Relaxed structures: Y2O3

The crystal structure of Y2O3 was changed from P42/mcm to Pccn or P-4b2. The composition was held, and the atoms and the lattice relaxed within each structure's symmetry.

Y2O3 (Pccn), relaxed in r2SCAN (VASP):
{"group": "Pccn", "cell": {"a": 3.933, "b": 12.243, "c": 6.113}, "sites": [["O", "4c", 0.25, 0.25, 0.4537], ["O", "8e", 0.0861, 0.5707, 0.6712], ["Y", "8e", 0.0739, 0.1173, 0.1806]]}

Y2O3 (Pccn), relaxed in PBEsol (Quantum ESPRESSO):
{"group": "Pccn", "cell": {"a": 3.911, "b": 12.148, "c": 6.074}, "sites": [["O", "4c", 0.25, 0.25, 0.4524], ["O", "8e", 0.0852, 0.5705, 0.6711], ["Y", "8e", 0.0735, 0.1173, 0.181]]}

Y2O3 (P42/nnm), unstable to distortion according to a learned potential, relaxed in r2SCAN (VASP):
{"group": "P4_2/nnm", "origin": 2, "cell": {"a": 5.32, "c": 5.317}, "sites": [["O", "2a", 0.25, 0.75, 0.25], ["O", "4c", 0.25, 0.25, 0.25], ["Y", "4f", 0, 0, 0]]}

Y2O3 (started in P42/nnm), unstable to distortion according to a learned potential, relaxed in PBEsol (Quantum ESPRESSO):
{"group": "Pn-3m", "origin": 2, "cell": {"a": 5.283}, "sites": [["O", "6d", 0.25, 0.25, 0.75], ["Y", "4c", 0, 0, 0.5]]}
